Magnetic moments of PrFe4Ga8 (I4/mmm)

The starting structure is that of YCu4Al8 (I4/mmm), with Y replaced by Pr, Cu replaced by Fe, and Al replaced by Ga.

VASP relaxed the atoms and the lattice in PBE, with PBE PAW potentials (Fe_pv, Ga_d, Pr_3), a 520 eV cutoff, Gaussian smearing of 0.1 eV and 6×6×6 k-points along the computed cell's own vectors. The spins are collinear and spin–orbit coupling is left out, so no moment has an orbital part. An atom's moment is the part within a sphere round it, so the atoms' moments needn't add up to the cell's. In a test, such moments on V to Ni lay typically 0.2 to 0.4 μB from measured ordered moments. In a test, a search of spin orders like the one below ended with antiparallel spins for three in four known antiferromagnets, and with parallel ones for seven in eight ferromagnets.

Computing times, on virtual CPUs of a shared server
Method | k-points | Work | Runs | Total CPU time
PBE (VASP) | 6×6×6 | 1 cell of 13 atoms, relaxed | 6 | 8.5 h
A total includes any relaxation, mostly from another method's geometry, and further runs for band edges, spin states, other properties or references, whose cells and meshes can differ.

The 4f electrons of Pr are frozen in the core, as in Pr³⁺, so no computed moment includes theirs. By Hund's rules the free ion has 3.2 μB, from spin and orbit together, and a crystal's field can lower that. The PBE formation energy is against the pure elements, each relaxed by the same method, and has no fitted corrections. In a test on known compounds, such values lay typically 0.05 eV per atom from measured enthalpies, and over 0.18 in one case of ten. It doesn't show whether the crystal is stable against other compounds.

Property | Method and value
Net spin moment of the 13-atom cell, without the 4f electrons of Pr | PBE gives 6.46 μB
Formation energy | PBE gives −0.267 eV/atom
Volume | PBE gives 15.23 Å³ per atom

In PBE the state given has parallel spins, and no gap or one of under 0.1 eV. Its spins started with sizes of 3 μB on Fe. The crystal was first relaxed from a start with parallel spins, and two other patterns of signs were then tried at that geometry. The first state is the one given. The nearest other had antiparallel spins that cancel, and lay 3 meV per atom of Fe above it. So small a difference leaves the true order open. The relaxation kept the symmetry of the atoms and their starting spins. Any distortions of under 0.02 Å were then averaged out.

The crystal is tetragonal (I4/mmm). Its 13-atom cell in extended XYZ format, in Å:
13
Lattice="-4.415 4.415 2.539 4.415 -4.415 2.539 4.415 4.415 -2.539" pbc="T T T"
Fe 2.207 -2.207 1.269
Fe 2.207 2.207 1.269
Fe 2.207 2.207 -1.269
Fe -2.207 2.207 1.269
Ga 0 5.81 0
Ga 3.02 0 0
Ga 5.81 0 0
Ga 0 3.02 0
Ga 0 2.005 2.539
Ga 2.41 4.415 0
Ga 2.005 0 2.539
Ga 4.415 2.41 0
Pr 0 0 0

Spin moments in μB, without the 4f electrons of Pr, in the same order of atoms:
PBE: 1.75 1.75 1.75 1.75 −0.04 −0.04 −0.04 −0.04 −0.05 −0.05 −0.05 −0.05 −0.05